Relaxed structures: TiNbRu2

One point defect at a time was put into TiNbRu2: Nb vacancy; Ti-on-Ru antisite. The perfect cell has 32 atoms. Its lattice was held, and the atoms relaxed.

A neutral Nb vacancy in TiNbRu2 (Fm-3m), 32-atom cell, relaxed in PBEsol (Quantum ESPRESSO):
{"group": "Fm-3m", "cell": {"a": 12.374}, "sites": [["Nb", "4a", 0, 0, 0], ["Nb", "24d", 0, 0.25, 0.25], ["Ru", "32f", 0.124, 0.124, 0.124], ["Ru", "32f", 0.1248, 0.1248, 0.3752], ["Ti", "8c", 0.25, 0.25, 0.25], ["Ti", "24e", 0, 0, 0.2588]]}

A neutral Ti-on-Ru antisite in TiNbRu2 (Fm-3m), 32-atom cell, relaxed in PBEsol (Quantum ESPRESSO):
{"group": "F-43m", "cell": {"a": 12.374}, "sites": [["Nb", "16e", 0.1243, 0.1243, 0.8757], ["Nb", "16e", 0.125, 0.125, 0.375], ["Ru", "4b", 0, 0, 0.5], ["Ru", "4c", 0.25, 0.25, 0.25], ["Ru", "4d", 0.25, 0.25, 0.75], ["Ru", "24f", 0, 0, 0.2521], ["Ru", "24g", 0.0005, 0.25, 0.25], ["Ti", "4a", 0, 0, 0], ["Ti", "16e", 0.1247, 0.3753, 0.3753], ["Ti", "16e", 0.1256, 0.1256, 0.6256]]}
